Cubic Cd2AuSn from first principles

This crystal was built from Li2AuSn (F-43m) by replacing Li by Cd.

Method
Structure relaxed by PBEsol in the program VASP. Relaxed separately: the machine-learned potential PET-OMAD-S.

Computing times, on virtual CPUs of a shared Intel Xeon server
Method | k-points | One run
PBEsol (VASP) | 9×9×9 | 34 s on 1 CPU
PET-OMAD-S | n/a | under 1 s on 1 CPU
One run is the wall time to compute the 4-atom cell from scratch, at fixed geometry with those k-points, plus any analysis of its bands, orbitals and charges, which differs between methods.

A machine-learned potential finds that this structure, once disturbed, distorts and gains at least 100 meV per atom. PBEsol: This metal's shear constants change too much with the k-mesh or smearing to give. The Fermi velocity is from interpolated bands, which at times puts it 10 to 20% too low. The density of states is a broadened average over interpolated bands, and can be 20% or more from the value at the Fermi level itself.

Structure
The crystal is cubic (F-43m). Its primitive cell in POSCAR format:
Cd2AuSn
1.0
0 3.497 3.497
3.497 0 3.497
3.497 3.497 0
Cd Sn Au
2 1 1
Direct
0.5 0.5 0.5
0.25 0.25 0.25
0 0 0
0.75 0.75 0.75

Stability
At 0 K, PBEsol finds it unstable against strain. In PBEsol it is unstable against its elements.

Properties
Property | PBEsol | PET-OMAD-S
Formation energy (eV/atom) | 0.052 | 0.010
Volume per atom (Å³) | 21.38 | 21.12
Density of states at E_F (states/eV per atom) | 0.49 | n/a
Highest phonon at Γ (cm⁻¹) | 98 | 106
Mean Fermi velocity (10⁵ m/s) | 11.3 | n/a

It has no band gap in PBEsol.